Relaxed structures: Al3B2As5

Films of Al3B2As5 with (11-20) faces were cut to different thicknesses. Each has the bulk's composition, and bare surfaces. Indices refer to the conventional cell of the ordered crystal (R3m). On the cubic axes of the simpler crystal in which B and Al aren't told apart, (11-20) is of the type {110}. The in-plane lattice was held at the bulk's, and all atoms relaxed.

Al3B2As5 (R3m), relaxed in HSE06:
{"group": "R3m", "cell": {"a": 3.755, "c": 47.087}, "sites": [["Al", "3a", 0, 0, 0.0025], ["Al", "3a", 0, 0, 0.597], ["Al", "3a", 0, 0, 0.7998], ["As", "3a", 0, 0, 0.1536], ["As", "3a", 0, 0, 0.3563], ["As", "3a", 0, 0, 0.5447], ["As", "3a", 0, 0, 0.7474], ["As", "3a", 0, 0, 0.9509], ["B", "3a", 0, 0, 0.1976], ["B", "3a", 0, 0, 0.4003]]}

Al3B2As5 (R3m), relaxed in r2SCAN+D3(BJ)-ATM:
{"group": "R3m", "cell": {"a": 3.752, "c": 46.916}, "sites": [["Al", "3a", 0, 0, 0.0025], ["Al", "3a", 0, 0, 0.5972], ["Al", "3a", 0, 0, 0.7998], ["As", "3a", 0, 0, 0.1535], ["As", "3a", 0, 0, 0.3561], ["As", "3a", 0, 0, 0.5449], ["As", "3a", 0, 0, 0.7475], ["As", "3a", 0, 0, 0.9508], ["B", "3a", 0, 0, 0.1976], ["B", "3a", 0, 0, 0.4002]]}

The (11-20) surface of Al3B2As5 (R3m), 3.7 Å film, relaxed in HSE06:
20
Lattice="15.8387 -0.0062 0 -0.8874 6.4421 0 0 0 14.873" pbc="T T F"
As 14.659 0.624 6.071
As 8.048 2.419 6.231
As 1.309 4.271 6.22
As 5.593 0.182 6.825
As 11.397 4.762 6.818
B 12.949 0.225 7.077
B 6.28 2.053 7.158
Al 2.377 6.152 7.322
Al 9.072 4.277 7.351
Al -0.665 5.604 7.408
Al 9.516 1.056 7.522
Al -0.222 2.383 7.465
Al 2.82 2.931 7.551
B 5.836 5.275 7.715
B 12.505 3.446 7.796
As 5.15 3.403 8.048
As 11.841 1.541 8.055
As 7.604 5.64 8.642
As 1.753 1.05 8.653
As 14.216 3.845 8.802

The (11-20) surface of Al3B2As5 (R3m), 3.7 Å film, relaxed in PBEsol:
20
Lattice="15.8481 -0.0001 0 -0.8855 6.4278 0 0 0 14.873" pbc="T T F"
As 14.66 0.645 6.057
As 8.049 2.406 6.22
As 1.298 4.247 6.214
As 5.601 0.179 6.82
As 11.413 4.77 6.811
B 12.962 0.242 7.077
B 6.288 2.046 7.156
Al 2.384 6.119 7.339
Al 9.084 4.262 7.35
Al -0.668 5.617 7.414
Al 9.527 1.048 7.523
Al -0.225 2.403 7.459
Al 2.827 2.905 7.534
B 5.846 5.26 7.717
B 12.52 3.456 7.796
As 11.855 1.556 8.062
As 5.159 3.393 8.053
As 1.74 1.033 8.659
As 7.606 5.619 8.653
As 14.217 3.858 8.816

The (11-20) surface of Al3B2As5 (R3m), 3.7 Å film, relaxed in r2SCAN:
20
Lattice="15.8334 -0.0137 0 -0.8902 6.4619 0 0 0 14.873" pbc="T T F"
As 14.655 0.626 6.084
As 8.047 2.421 6.242
As 1.308 4.28 6.231
As 5.587 0.178 6.838
As 11.387 4.774 6.825
B 12.943 0.219 7.08
B 6.276 2.051 7.161
Al 9.067 4.284 7.35
Al 2.374 6.163 7.328
Al -0.664 5.634 7.411
Al 9.512 1.053 7.523
Al -0.219 2.403 7.462
Al 2.819 2.932 7.545
B 5.831 5.281 7.712
B 12.498 3.45 7.793
As 11.832 1.543 8.048
As 5.142 3.409 8.035
As 1.753 1.049 8.642
As 7.601 5.652 8.631
As 14.21 3.857 8.789

The (11-20) surface of Al3B2As5 (R3m), 5.6 Å film, relaxed in HSE06:
30
Lattice="15.8387 -0.0062 0 -0.8874 6.4421 0 0 0 16.7461" pbc="T T F"
As 14.526 0.868 6.098
As 1.963 3.458 6.059
As 8.126 2.141 6.167
Al -0.362 2.974 6.681
Al 8.947 4.239 6.846
Al 2.367 5.646 6.855
As 11.306 4.998 7.115
As 4.738 6.421 7.118
B 13.008 0.487 7.47
B 6.552 1.851 7.488
Al 15.228 0.248 8.373
As 1.927 0.497 8.373
Al 9.134 1.576 8.373
As 11.667 1.769 8.373
Al 2.762 2.824 8.373
As 5.22 3.166 8.373
B 12.346 3.697 8.373
As 14.313 4.236 8.373
B 5.775 5.127 8.373
As 7.733 5.616 8.373
B 13.008 0.487 9.276
B 6.552 1.851 9.259
As 11.306 4.998 9.631
As 4.738 6.421 9.628
Al 8.947 4.239 9.9
Al 2.367 5.646 9.891
Al -0.362 2.974 10.065
As 14.526 0.868 10.648
As 8.126 2.141 10.579
As 1.963 3.458 10.688

The (11-20) surface of Al3B2As5 (R3m), 5.6 Å film, relaxed in r2SCAN:
30
Lattice="15.8334 -0.0137 0 -0.8902 6.4619 0 0 0 16.7461" pbc="T T F"
As 14.528 0.867 6.1
As 1.953 3.474 6.06
As 8.115 2.15 6.169
Al -0.367 2.988 6.673
Al 8.946 4.241 6.858
Al 2.36 5.656 6.862
As 11.304 5 7.108
As 4.73 6.436 7.112
B 13.011 0.479 7.47
B 6.543 1.856 7.486
Al 15.232 0.236 8.373
As 1.929 0.501 8.373
Al 9.126 1.577 8.373
As 11.664 1.768 8.373
Al 2.751 2.838 8.373
As 5.209 3.181 8.373
B 12.348 3.697 8.373
As 14.318 4.239 8.373
B 5.773 5.142 8.373
As 7.734 5.631 8.373
B 13.011 0.479 9.276
B 6.543 1.856 9.26
As 11.304 5 9.638
As 4.73 6.436 9.634
Al 8.946 4.241 9.888
Al 2.36 5.656 9.884
Al -0.367 2.988 10.074
As 14.528 0.867 10.646
As 8.115 2.15 10.577
As 1.953 3.474 10.686

The (11-20) surface of Al3B2As5 (R3m), 7.5 Å film, relaxed in HSE06:
40
Lattice="15.8387 -0.0062 0 -0.8874 6.4421 0 0 0 18.6191" pbc="T T F"
As 1.893 3.532 5.982
As 14.511 0.834 6.07
As 8.114 2.194 6.105
Al -0.393 2.999 6.735
As 11.391 4.903 6.702
As 5.019 6.257 6.705
Al 9.016 4.3 6.922
Al 2.649 5.64 6.88
B 12.776 0.477 7.081
B 6.361 1.836 7.099
Al 9.257 1.388 8.145
Al 2.796 2.746 8.136
Al 15.585 0.071 8.155
As 2.174 0.429 8.403
As 11.753 1.68 8.402
As 5.299 3.039 8.401
B 12.109 3.866 8.433
As 14.17 4.178 8.409
B 5.671 5.224 8.473
As 7.725 5.542 8.476
B 6.114 2.003 10.146
As 8.169 2.32 10.143
B 12.552 0.645 10.186
As 14.613 0.957 10.21
As 1.73 3.65 10.216
As 11.309 4.901 10.217
As 4.855 6.26 10.218
Al 15.142 3.292 10.464
Al 8.814 4.609 10.474
Al 2.352 5.967 10.483
B 12.332 3.698 11.538
B 5.917 5.057 11.52
Al 9.46 1.079 11.697
Al 3.093 2.419 11.739
As 11.835 1.682 11.917
As 5.463 3.036 11.914
Al -0.837 6.22 11.884
As 14.067 4.055 12.549
As 7.67 5.415 12.514
As 2.336 0.311 12.638

The (11-20) surface of Al3B2As5 (R3m), 7.5 Å film, relaxed in PBEsol:
40
Lattice="15.8481 -0.0001 0 -0.8855 6.4278 0 0 0 18.6191" pbc="T T F"
As 1.898 3.521 5.968
As 14.509 0.823 6.055
As 8.104 2.182 6.096
As 11.403 4.903 6.726
As 5.027 6.257 6.73
Al -0.376 2.97 6.759
Al 2.653 5.617 6.916
Al 9.027 4.271 6.958
B 12.79 0.481 7.094
B 6.365 1.84 7.114
Al 15.585 0.082 8.144
Al 9.268 1.4 8.136
Al 2.799 2.755 8.129
As 2.163 0.441 8.417
As 11.768 1.684 8.402
As 5.303 3.045 8.4
B 12.123 3.858 8.44
As 14.178 4.172 8.415
B 5.678 5.217 8.486
As 7.726 5.543 8.488
B 6.121 2.003 10.133
As 8.169 2.329 10.131
B 12.566 0.644 10.179
As 14.62 0.958 10.204
As 1.72 3.655 10.202
As 11.325 4.898 10.217
As 4.861 6.259 10.22
Al 15.142 3.296 10.475
Al 8.825 4.614 10.483
Al 2.356 5.969 10.49
B 12.348 3.695 11.525
B 5.922 5.054 11.506
Al 9.47 1.057 11.661
Al 3.096 2.403 11.703
As 11.846 1.689 11.894
As 5.47 3.043 11.89
Al -0.818 6.184 11.86
As 7.661 5.396 12.523
As 14.066 4.037 12.564
As 2.341 0.307 12.651

The (11-20) surface of Al3B2As5 (R3m), 7.5 Å film, relaxed in r2SCAN:
40
Lattice="15.8334 -0.0137 0 -0.8902 6.4619 0 0 0 18.6191" pbc="T T F"
As 1.888 3.541 5.992
As 14.516 0.833 6.08
As 8.114 2.2 6.111
Al -0.398 3.012 6.728
As 11.376 4.914 6.697
As 5.005 6.272 6.696
Al 9.006 4.31 6.915
Al 2.64 5.655 6.87
B 12.769 0.469 7.07
B 6.351 1.831 7.086
Al 9.253 1.39 8.147
Al 2.791 2.752 8.143
Al 15.588 0.064 8.16
As 2.18 0.431 8.395
As 11.746 1.675 8.389
As 5.292 3.037 8.389
B 12.109 3.873 8.422
As 14.173 4.189 8.403
B 5.67 5.237 8.463
As 7.727 5.559 8.47
As 8.172 2.328 10.149
B 12.554 0.643 10.197
As 14.618 0.958 10.216
B 6.115 2.006 10.156
As 1.735 3.662 10.224
As 11.301 4.906 10.23
As 4.847 6.268 10.23
Al 15.143 3.295 10.459
Al 8.808 4.621 10.472
Al 2.346 5.983 10.476
B 12.324 3.7 11.549
B 5.906 5.062 11.533
Al 9.451 1.079 11.704
Al 3.085 2.424 11.75
As 11.821 1.683 11.922
As 5.45 3.041 11.923
Al -0.843 6.243 11.892
As 14.07 4.064 12.539
As 7.668 5.431 12.508
As 2.333 0.31 12.627

The (11-20) surface of Al3B2As5 (R3m), 7.5 Å film, relaxed in r2SCAN+D3(BJ)-ATM:
40
Lattice="15.7878 -0.0121 0 -0.887 6.4389 0 0 0 18.6191" pbc="T T F"
As 1.885 3.526 5.991
As 14.476 0.83 6.08
As 8.091 2.193 6.11
Al -0.396 3.003 6.73
As 11.345 4.895 6.699
As 4.989 6.249 6.7
Al 8.98 4.298 6.917
Al 2.63 5.635 6.873
B 12.732 0.468 7.071
B 6.332 1.827 7.087
Al 9.227 1.389 8.147
Al 2.785 2.742 8.14
Al 15.543 0.068 8.159
As 2.173 0.428 8.402
As 11.712 1.669 8.392
As 5.276 3.028 8.391
B 12.074 3.859 8.424
As 14.133 4.175 8.407
B 5.652 5.219 8.466
As 7.705 5.541 8.474
As 8.149 2.321 10.145
B 12.517 0.639 10.195
As 14.577 0.956 10.212
B 6.095 1.999 10.153
As 1.73 3.648 10.217
As 11.269 4.889 10.228
As 4.833 6.248 10.228
Al 15.1 3.287 10.46
Al 8.784 4.608 10.472
Al 2.341 5.962 10.479
B 12.289 3.687 11.548
B 5.889 5.046 11.532
Al 9.423 1.079 11.702
Al 3.074 2.415 11.746
As 11.788 1.675 11.92
As 5.433 3.03 11.919
Al -0.839 6.223 11.889
As 14.032 4.049 12.539
As 7.648 5.412 12.509
As 2.328 0.307 12.629
